Crystal record: HfRuNi4 (F-43m)

This crystal was derived from HfPtNi4 (F-43m) by replacing Pt by Ru.

How was it computed?
PBEsol: plane-wave DFT (Quantum ESPRESSO), gave the structure
PET-OMat-S: machine-learned potential, relaxed for itself
r2SCAN: meta-GGA DFT (VASP), at the PBEsol geometry
MS1: meta-GGA DFT (VASP), at the PBEsol geometry

Computing times, on virtual CPUs of a shared Intel Xeon server
Method | k-points | One run
PBEsol (Quantum ESPRESSO) | 10×10×10 | 3 min on 8 CPUs
r2SCAN (VASP) | 10×10×10 | not given
MS1 (VASP) | 10×10×10 | not given
PET-OMat-S | n/a | under 1 s on 1 CPU
PBEsol+DMFT (w2dynamics) | 16×16×16 | not given
One run is the wall time to compute the 6-atom cell from scratch, at fixed geometry with those k-points, plus any analysis of its bands, orbitals and charges, which differs between methods. DMFT's k-points and times are for primitive cells, which can have fewer atoms, and one run covers its bands and all the iterations of its loop.

MS1 is a meta-GGA “made simple”, with one fitted parameter. The density of states is a broadened average over interpolated bands, and can be 20% or more from the value at the Fermi level itself. Bulk HfRuNi4 was computed with parallel spins. At its relaxed geometry under PBEsol, one antiparallel start ends within 15 meV per magnetic atom, so the true order is left open.

Where are the atoms?
Cubic, F-43m (No. 216), with a = 6.651 Å
Ni 16e (0.124, 0.124, 0.624)
Hf 4a (0, 0, 0)
Ru 4c (1/4, 1/4, 1/4)

What does the calculation predict?
Property | Method and value
Formation energy (eV/atom) | PBEsol gives −0.268, PET-OMat-S gives −0.278
Spin moment per atom (μB) | PBEsol gives 0.34, r2SCAN gives 0.40, MS1 gives 0.35
Volume per atom (Å³) | PBEsol gives 12.26, PET-OMat-S gives 12.67
Bulk modulus (GPa) | PET-OMat-S gives 199
Density of states at E_F (states/eV per atom) | PBEsol gives 1.37, r2SCAN gives 1.10, MS1 gives 0.93

It has no band gap in PBEsol, and the states at the Fermi level are mainly Ni d and Ru d. RPA@PBEsol in the program VASP has no result, as its orbitals don't keep the cell's spin state. Dynamical mean-field theory (PBEsol+DMFT in w2dynamics; U = 8.5 eV and J = 0.93 eV on Ni d; U = 4.7 eV and J = 0.62 eV on Ru d) describes the paramagnet at 600 K. Such results depend on U and J. The paramagnet is a Fermi liquid. It has a mass enhancement of 1.6 and no large unscreened d moment.

What is known of its stability?
At 0 K, PET-OMat-S finds no imaginary vibration in a supercell of 48 atoms.